Relaxed structures: Pt2Ni12Si7

The amount of Co in Pt2Ni12Si7 was varied, by putting it in place of one Ni atom (site 4 of 4) in cells of 42 and 21 atoms. In each cell the atoms and the lattice relaxed.

Pt2Ni12Si7 (P-6), relaxed in PBEsol:
{"group": "P-6", "cell": {"a": 9.925, "c": 2.755}, "sites": [["Ni", "3j", 0.117, 0.7079, 0], ["Ni", "3j", 0.4094, 0.1649, 0], ["Ni", "3k", 0.05, 0.2599, 0.5], ["Ni", "3k", 0.5138, 0.4138, 0.5], ["Pt", "1a", 0, 0, 0], ["Pt", "1d", "1/3", "2/3", 0.5], ["Si", "1e", "2/3", "1/3", 0], ["Si", "3j", 0.087, 0.464, 0], ["Si", "3k", 0.2454, 0.2017, 0.5]]}

Pt2Ni12Si7 (P-6), relaxed in HSEsol (doubtful: it relaxed to a cell whose proportions differ from the given one's by over 8%):
{"group": "P-6", "cell": {"a": 9.577, "c": 2.917}, "sites": [["Ni", "3j", 0.1129, 0.7062, 0], ["Ni", "3j", 0.4047, 0.1712, 0], ["Ni", "3k", 0.0478, 0.2626, 0.5], ["Ni", "3k", 0.5219, 0.4214, 0.5], ["Pt", "1a", 0, 0, 0], ["Pt", "1d", "1/3", "2/3", 0.5], ["Si", "1e", "2/3", "1/3", 0], ["Si", "3j", 0.0872, 0.4618, 0], ["Si", "3k", 0.245, 0.2046, 0.5]]}

Pt2Ni12Si7 (P-6), relaxed in HSE06 (doubtful: it relaxed to a cell whose proportions differ from the given one's by over 8%):
{"group": "P-6", "cell": {"a": 9.52, "c": 3.041}, "sites": [["Ni", "3j", 0.111, 0.7063, 0], ["Ni", "3j", 0.4017, 0.1722, 0], ["Ni", "3k", 0.0479, 0.2654, 0.5], ["Ni", "3k", 0.5247, 0.4226, 0.5], ["Pt", "1a", 0, 0, 0], ["Pt", "1d", "1/3", "2/3", 0.5], ["Si", "1e", "2/3", "1/3", 0], ["Si", "3j", 0.0874, 0.462, 0], ["Si", "3k", 0.2446, 0.2046, 0.5]]}

Co substituting for Ni (site 4 of 4) in Pt2Ni12Si7 (P-6), 4.17% Co, spin-polarized, relaxed in r2SCAN:
42
Lattice="0 0 5.5734 9.8993 0.004 0 -4.9462 8.5715 0" pbc="T T T"
Ni 3.22 1.431 0.006
Si 4.952 2.859 0.012
Ni 0.877 3.499 0.004
Si -1.424 3.978 0.005
Ni 4.575 5.075 0.004
Ni -2.356 6.068 0.001
Pt 4.953 8.572 -0.001
Si 7.691 0.366 1.393
Ni 5.294 0.858 1.393
Si 1.418 1.728 1.393
Ni -0.807 2.237 1.393
Ni 3.045 3.569 1.393
Co 6.514 4.14 1.393
Pt 0.008 5.731 1.393
Si 5.738 6.483 1.393
Ni 3.414 6.76 1.393
Ni -2.607 8.148 1.393
Ni 3.22 1.431 2.781
Ni 7.056 2.066 2.79
Si 4.952 2.859 2.775
Ni 0.877 3.499 2.782
Si -1.424 3.978 2.782
Ni 4.575 5.075 2.783
Si 2.219 5.348 2.788
Ni -2.356 6.068 2.785
Ni 1.485 7.585 2.791
Si -0.787 7.827 2.789
Pt 4.953 8.572 2.787
Si 7.696 0.365 4.18
Ni 5.286 0.863 4.18
Si 1.427 1.734 4.18
Ni -0.797 2.238 4.18
Ni 3.053 3.564 4.18
Ni 6.512 4.159 4.18
Pt -0.003 5.708 4.18
Si 5.737 6.482 4.18
Ni 3.415 6.755 4.18
Ni -2.607 8.152 4.18
Ni 7.056 2.066 5.57
Si 2.219 5.348 5.572
Ni 1.485 7.585 5.569
Si -0.787 7.827 5.572

Co substituting for Ni (site 4 of 4) in Pt2Ni12Si7 (P-6), 4.17% Co, spin-polarized, relaxed in PBEsol:
42
Lattice="0 0 5.4813 9.9423 -0.0011 0 -4.9721 8.6131 0" pbc="T T T"
Ni 3.258 1.428 0.01
Si 4.982 2.88 0.02
Ni 0.861 3.527 0.011
Si -1.457 3.994 0.018
Pt -4.968 8.605 0
Si 7.724 0.365 1.37
Ni 5.338 0.857 1.37
Si 1.434 1.734 1.37
Ni -0.799 2.224 1.37
Ni 3.044 3.573 1.37
Co 6.534 4.182 1.37
Pt -0.009 5.763 1.37
Si 5.771 6.465 1.37
Ni 3.436 6.801 1.37
Ni -2.644 8.179 1.37
Ni 3.258 1.428 2.731
Ni 7.089 2.09 2.746
Si 4.982 2.88 2.721
Ni 0.861 3.527 2.729
Si -1.457 3.994 2.723
Si 2.226 5.366 2.741
Ni 1.482 7.604 2.742
Si -0.791 7.871 2.742
Pt -4.968 8.605 2.741
Ni 4.564 5.088 2.752
Ni -2.347 6.107 2.755
Si 7.726 0.371 4.111
Ni 5.324 0.864 4.111
Si 1.442 1.746 4.111
Ni -0.791 2.242 4.111
Ni 3.046 3.558 4.111
Ni 6.527 4.192 4.111
Pt 0.011 5.722 4.111
Si 5.755 6.509 4.111
Ni 3.426 6.805 4.111
Ni -2.633 8.196 4.111
Ni 7.089 2.09 5.476
Ni 4.564 5.088 5.47
Si 2.226 5.366 5.481
Ni -2.347 6.107 5.467
Ni 1.482 7.604 5.48
Si -0.791 7.871 5.48

Co substituting for Ni (site 4 of 4) in Pt2Ni12Si7 (P-6), 8.33% Co, spin-polarized, relaxed in r2SCAN:
21
Lattice="0 0 2.7643 9.9266 0.009 0 -4.9555 8.5987 0" pbc="T T T"
Ni 3.237 1.439 0
Ni 7.072 2.08 0
Si 4.968 2.877 0
Ni 0.873 3.516 0
Si -1.437 3.992 0
Ni 4.581 5.093 0
Si 2.228 5.365 0
Ni -2.351 6.092 0
Ni 1.493 7.609 0
Si -0.784 7.859 0
Pt 4.973 8.599 0
Si 7.715 0.37 1.382
Ni 5.307 0.86 1.382
Si 1.43 1.74 1.382
Ni -0.8 2.241 1.382
Ni 3.053 3.58 1.382
Co 6.539 4.172 1.382
Pt 0.011 5.744 1.382
Si 5.761 6.496 1.382
Ni 3.427 6.786 1.382
Ni -2.615 8.177 1.382

Co substituting for Ni (site 4 of 4) in Pt2Ni12Si7 (P-6), 8.33% Co, spin-polarized, relaxed in PBEsol:
21
Lattice="0 0 2.7298 9.952 -0.0023 0 -4.978 8.6236 0" pbc="T T T"
Ni 3.269 1.437 0
Ni 7.097 2.081 0
Si 4.999 2.894 0
Ni 0.85 3.533 0
Si -1.478 3.997 0
Ni 4.557 5.096 0
Si 2.221 5.371 0
Ni -2.341 6.121 0
Ni 1.483 7.613 0
Si -0.791 7.885 0
Pt -4.969 8.607 0
Si 7.738 0.362 1.365
Ni 5.337 0.859 1.365
Si 1.441 1.744 1.365
Ni -0.794 2.23 1.365
Ni 3.04 3.572 1.365
Co 6.534 4.192 1.365
Pt 0.004 5.752 1.365
Si 5.774 6.481 1.365
Ni 3.432 6.809 1.365
Ni -2.641 8.201 1.365
